Relaxed structures: Sr2FeNbO6

In Sr2FeNbO6, one Fe atom in 4 was replaced by Ni or Zn. All runs used one cell of 40 atoms, in which the atoms and the lattice relaxed.

Sr2FeNbO6 (Fm-3m), spin-polarized, not the ground state, relaxed in r2SCAN+rVV10:
{"group": "Fm-3m", "cell": {"a": 7.931}, "sites": [["Fe", "4a", 0, 0, 0], ["Nb", "4b", 0, 0, 0.5], ["O", "24e", 0, 0, 0.2514], ["Sr", "8c", 0.25, 0.25, 0.25]]}

Ni substituting for Fe in Sr2FeNbO6 (Fm-3m), 1 in 4, spin-polarized, not the ground state, relaxed in r2SCAN:
{"group": "Pm-3m", "cell": {"a": 7.923}, "sites": [["Fe", "3c", 0, 0.5, 0.5], ["Nb", "1b", 0.5, 0.5, 0.5], ["Nb", "3d", 0, 0, 0.5], ["Ni", "1a", 0, 0, 0], ["O", "6e", 0, 0, 0.2521], ["O", "6f", 0.2508, 0.5, 0.5], ["O", "12h", 0, 0.2497, 0.5], ["Sr", "8g", 0.2475, 0.2475, 0.2475]]}

Ni substituting for Fe in Sr2FeNbO6 (Fm-3m), 1 in 4, spin-polarized, not the ground state, relaxed in PBEsol:
{"group": "Pm-3m", "cell": {"a": 7.841}, "sites": [["Fe", "3c", 0, 0.5, 0.5], ["Nb", "1b", 0.5, 0.5, 0.5], ["Nb", "3d", 0, 0, 0.5], ["Ni", "1a", 0, 0, 0], ["O", "6e", 0, 0, 0.2523], ["O", "6f", 0.2482, 0.5, 0.5], ["O", "12h", 0, 0.2528, 0.5], ["Sr", "8g", 0.2477, 0.2477, 0.2477]]}

Ni substituting for Fe in Sr2FeNbO6 (Fm-3m), 1 in 4, spin-polarized, not the ground state, relaxed in r2SCAN+rVV10:
{"group": "Pm-3m", "cell": {"a": 7.9}, "sites": [["Fe", "3c", 0, 0.5, 0.5], ["Nb", "1b", 0.5, 0.5, 0.5], ["Nb", "3d", 0, 0, 0.5], ["Ni", "1a", 0, 0, 0], ["O", "6e", 0, 0, 0.2517], ["O", "6f", 0.2505, 0.5, 0.5], ["O", "12h", 0, 0.25, 0.5], ["Sr", "8g", 0.2475, 0.2475, 0.2475]]}

Zn substituting for Fe in Sr2FeNbO6 (Fm-3m), 1 in 4, spin-polarized, not the ground state, relaxed in r2SCAN:
{"group": "Pm-3m", "cell": {"a": 7.941}, "sites": [["Fe", "3c", 0, 0.5, 0.5], ["Nb", "1b", 0.5, 0.5, 0.5], ["Nb", "3d", 0, 0, 0.5], ["O", "6e", 0, 0, 0.2569], ["O", "6f", 0.2508, 0.5, 0.5], ["O", "12h", 0, 0.2513, 0.5], ["Sr", "8g", 0.2467, 0.2467, 0.2467], ["Zn", "1a", 0, 0, 0]]}

Zn substituting for Fe in Sr2FeNbO6 (Fm-3m), 1 in 4, spin-polarized, not the ground state, relaxed in PBEsol:
{"group": "Pm-3m", "cell": {"a": 7.873}, "sites": [["Fe", "3c", 0, 0.5, 0.5], ["Nb", "1b", 0.5, 0.5, 0.5], ["Nb", "3d", 0, 0, 0.5], ["O", "6e", 0, 0, 0.2563], ["O", "6f", 0.2489, 0.5, 0.5], ["O", "12h", 0, 0.2533, 0.5], ["Sr", "8g", 0.2475, 0.2475, 0.2475], ["Zn", "1a", 0, 0, 0]]}

Zn substituting for Fe in Sr2FeNbO6 (Fm-3m), 1 in 4, spin-polarized, not the ground state, relaxed in r2SCAN+rVV10:
{"group": "Pm-3m", "cell": {"a": 7.918}, "sites": [["Fe", "3c", 0, 0.5, 0.5], ["Nb", "1b", 0.5, 0.5, 0.5], ["Nb", "3d", 0, 0, 0.5], ["O", "6e", 0, 0, 0.2567], ["O", "6f", 0.2506, 0.5, 0.5], ["O", "12h", 0, 0.2517, 0.5], ["Sr", "8g", 0.2469, 0.2469, 0.2469], ["Zn", "1a", 0, 0, 0]]}
